Computed properties of CoRhNiAl3 (P3m1)

This crystal was derived from IrRhNiAl3 (P3m1; itself made from NiAl by substitution) by replacing Ir by Co.

PBEsol: plane-wave DFT (VASP), gave the structure
SevenNet-0: machine-learned potential, relaxed for itself

Computing times, on virtual CPUs of a shared server
Method | k-points | One run
PBEsol (VASP) | 10×10×7 | 5.1 min on 1 CPU
SevenNet-0 | n/a | under 1 s on 1 CPU
One run is the wall time to compute the 6-atom cell from scratch, at fixed geometry with those k-points, plus any analysis of its bands, orbitals and charges, which differs between methods.

The plasma energy is the unscreened one, from the bands' slopes on the Fermi surface, which was sampled on a fine grid of its own, and not on the k-mesh. It is not the plasmon's energy, which is shifted by transitions between bands. Among metals that have been measured, Drude fits to optical data mostly come within 10% of such values for simple and noble metals. They are up to about 40% lower for transition metals and their compounds, and lower still for strongly correlated ones. The mean over directions is a root mean square. The spins were started parallel, and another order may lie lower.

The crystal is trigonal (P3m1). Its primitive cell in POSCAR format:
CoRhNiAl3
1.0
4.0918 0 0
-2.0459 3.5436 0
0 0 5.0278
Al Ni Rh Co
3 1 1 1
Direct
0.6667 0.3333 0.8306
0.3333 0.6667 0.1583
0 0 0.5115
0 0 0.9998
0.6667 0.3333 0.3328
0.3333 0.6667 0.667

At 0 K, SevenNet-0 finds no imaginary vibration in a supercell of 48 atoms.

Method | Formation energy (eV/atom) | Spin moment per atom (μB) | Volume per atom (Å³) | Drude plasma energy (mean over directions), in eV
PBEsol | −0.753 | 0.09 | 12.15 | 5.15
SevenNet-0 | −0.794 | n/a | 12.49 | n/a

It has no band gap in PBEsol.